Crystal record: Cd2Hg6S5Te3 (P3m1)

Cd2Hg6S5Te3 was built from Cd2Zn6S5Te3 (P3m1; itself made from ZnS by substitution) by replacing Zn by Hg.

VASP relaxed the cell in r2SCAN, with PBE PAW potentials (S, Cd, Te, Hg), a 450 eV cutoff, Gaussian smearing of 0.1 eV. A copy was also relaxed with PBEsol (VASP) and the machine-learned potential PET-MAD-S 1.6.

Computing times, on virtual CPUs of a shared Intel Xeon server
Method | k-points | One run
r2SCAN (VASP) | 7×7×1 | not given
r2SCAN (GPAW) | 7×7×1 | 4 min on 8 CPUs
PBEsol (VASP) | 7×7×1 | not given
HSE06 (VASP) | 4×4×1 | not given
PET-MAD-S 1.6 | n/a | under 1 s on 1 CPU
One run is the wall time to compute the 16-atom cell from scratch, at fixed geometry with those k-points, plus any analysis of its bands, orbitals and charges, which differs between methods.

The formation energy's elemental references include the S8 molecule.

Trigonal, P3m1 (No. 156), with a = 4.360 Å, c = 28.532 Å
S 1b (1/3, 2/3, 0.2159), 1a (0, 0, 0.3322), 1a (0, 0, 0.0994), 1b (1/3, 2/3, 0.7298), 1a (0, 0, 0.8438)
Hg 1c (2/3, 1/3, 0.3584), 1b (1/3, 2/3, 0.1254), 1a (0, 0, 0.2415), 1c (2/3, 1/3, 0.8709), 1b (1/3, 2/3, 0.6404), 1a (0, 0, 0.5004)
Cd 1a (0, 0, 0.0106), 1a (0, 0, 0.7546)
Te 1c (2/3, 1/3, 0.4585), 1c (2/3, 1/3, 0.9700), 1a (0, 0, 0.5983)

Property | Method and value
Formation energy (eV/atom) | r2SCAN gives −0.280, PBEsol gives −0.214, PET-MAD-S 1.6 gives −0.310
Volume per atom (Å³) | r2SCAN gives 29.36, PBEsol gives 28.58, PET-MAD-S 1.6 gives 29.27
Bulk modulus (GPa) | PET-MAD-S 1.6 gives 46

It has no band gap in r2SCAN. In GPAW, r2SCAN gives a formation energy of −0.325 eV/atom. LMBJ in the program VASP has no result, as it failed a test of convergence.

At 0 K, PET-MAD-S 1.6 finds no imaginary vibration in a supercell of 64 atoms.